Crystal record: RbKTiCl6 (F-43m)

RbKTiCl6 was derived from K2TiCl6 (Fm-3m) by replacing 50% of the K by Rb in an ordered pattern.

We optimised the atoms and lattice with plane-wave r2SCAN in VASP, keeping the symmetry. We then ran G0W0@PBE (VASP) on the result. For comparison we relaxed it with PBEsol (ABINIT) and the machine-learned potential PET-MAD-S 1.6.

Computing times, on virtual CPUs of a shared server
Method | k-points | One run
r2SCAN (VASP) | 5×5×5 | not given
r2SCAN (GPAW) | 5×5×5 | 8.4 min on 8 CPUs
PBEsol (ABINIT) | 5×5×5 | not given
rSCAN (GPAW) | 5×5×5 | 5.3 min on 2 CPUs
HSE03 (VASP) | 3×3×3 | not given
G0W0@PBE (VASP) | 2×2×2 | not given
PET-MAD-S 1.6 | n/a | under 1 s on 1 CPU
One run is the wall time to compute the 9-atom cell from scratch, at fixed geometry with those k-points, plus any analysis of its bands, orbitals and charges, which differs between methods.

The G0W0@PBE gap is rough, as its k-mesh is coarse.

The crystal is cubic (F-43m). Its primitive cell in extended XYZ format, in Å:
9
Lattice="0 4.9449 4.9449 4.9449 0 4.9449 4.9449 4.9449 0" pbc="T T T"
Cl 4.945 7.541 4.945
Cl 4.945 4.945 2.349
Cl 4.945 4.945 7.541
Cl 4.945 2.349 4.945
Cl 7.541 4.945 4.945
Cl 2.349 4.945 4.945
Rb 2.472 2.472 2.472
K 7.417 7.417 7.417
Ti 0 0 0

Ti has 6 Cl at 2.35 Å.

Property | Method and value
Band gap (eV) | r2SCAN gives 2.45, G0W0@PBE gives 4.71
Formation energy (eV/atom) | r2SCAN gives −2.088, PBEsol gives −1.887, PET-MAD-S 1.6 gives −2.113
Volume per atom (Å³) | r2SCAN gives 26.87, PBEsol gives 26.30, PET-MAD-S 1.6 gives 27.11
Bulk modulus (GPa) | PET-MAD-S 1.6 gives 15

In r2SCAN the gap is nearly direct; the valence edge is mainly Cl p; the conduction edge is mainly Ti d. Local-orbital LDA in the program SIESTA disagrees on the volume per atom, giving 24.00 Å³.

At 0 K, local-orbital LDA in the program SIESTA finds no imaginary vibration at the zone centre.